Relaxed structures: Ni2Al5

In Ni2Al5, one Al atom in 20 (site 2 of 3) was replaced by Si or Ge. All runs used one cell of 28 atoms, in which the atoms and the lattice relaxed.

Ni2Al5 (R-3m), relaxed in PBEsol (VASP):
{"group": "R-3m", "cell": {"a": 2.814, "c": 42.624}, "sites": [["Al", "3b", 0, 0, 0.5], ["Al", "6c", 0, 0, 0.22], ["Al", "6c", 0, 0, 0.3607], ["Ni", "6c", 0, 0, 0.0705]]}

Ni2Al5 (R-3m), relaxed in TPSS (VASP):
{"group": "R-3m", "cell": {"a": 2.807, "c": 42.845}, "sites": [["Al", "3b", 0, 0, 0.5], ["Al", "6c", 0, 0, 0.2198], ["Al", "6c", 0, 0, 0.3605], ["Ni", "6c", 0, 0, 0.0705]]}

Si substituting for Al (site 2 of 3) in Ni2Al5 (R-3m), 1 in 20, relaxed in PBEsol (VASP) (doubtful: the cell, or its vacuum, may be too small for this result):
{"group": "R-3m", "cell": {"a": 5.624, "c": 42.43}, "sites": [["Al", "6c", 0, 0, 0.2197], ["Al", "6c", 0, 0, 0.3609], ["Al", "9d", 0, 0.5, 0.5], ["Al", "18h", 0.0001, 0.5, 0.361], ["Al", "18h", 0.0004, 0.5002, 0.7806], ["Ni", "6c", 0, 0, 0.0707], ["Ni", "18h", 0.0011, 0.5005, 0.071], ["Si", "3b", 0, 0, 0.5]]}

Si substituting for Al (site 2 of 3) in Ni2Al5 (R-3m), 1 in 20, relaxed in TPSS (VASP) (doubtful: the cell, or its vacuum, may be too small for this result):
{"group": "R-3m", "cell": {"a": 5.608, "c": 42.658}, "sites": [["Al", "6c", 0, 0, 0.1393], ["Al", "6c", 0, 0, 0.2806], ["Al", "9e", 0, 0.5, 0], ["Al", "18h", 0, 0.5, 0.8607], ["Al", "18h", 0.0004, 0.5002, 0.2809], ["Ni", "6c", 0, 0, 0.4293], ["Ni", "18h", 0.0009, 0.5004, 0.571], ["Si", "3a", 0, 0, 0]]}

Ge substituting for Al (site 2 of 3) in Ni2Al5 (R-3m), 1 in 20, relaxed in PBEsol (VASP) (doubtful: the cell, or its vacuum, may be too small for this result):
{"group": "R-3m", "cell": {"a": 5.641, "c": 42.539}, "sites": [["Al", "6c", 0, 0, 0.139], ["Al", "6c", 0, 0, 0.2802], ["Al", "9e", 0, 0.5, 0], ["Al", "18h", 0.0004, 0.5002, 0.8608], ["Al", "18h", 0.0033, 0.5016, 0.2799], ["Ge", "3a", 0, 0, 0], ["Ni", "6c", 0, 0, 0.4298], ["Ni", "18h", 0.0001, 0.5001, 0.5708]]}

Ge substituting for Al (site 2 of 3) in Ni2Al5 (R-3m), 1 in 20, relaxed in TPSS (VASP) (doubtful: the cell, or its vacuum, may be too small for this result):
{"group": "R-3m", "cell": {"a": 5.63, "c": 42.763}, "sites": [["Al", "6c", 0, 0, 0.2195], ["Al", "6c", 0, 0, 0.3608], ["Al", "9d", 0, 0.5, 0.5], ["Al", "18h", 0.0004, 0.5002, 0.3606], ["Al", "18h", 0.0036, 0.5018, 0.7801], ["Ge", "3b", 0, 0, 0.5], ["Ni", "6c", 0, 0, 0.0701], ["Ni", "18h", 0.0002, 0.5001, 0.9292]]}
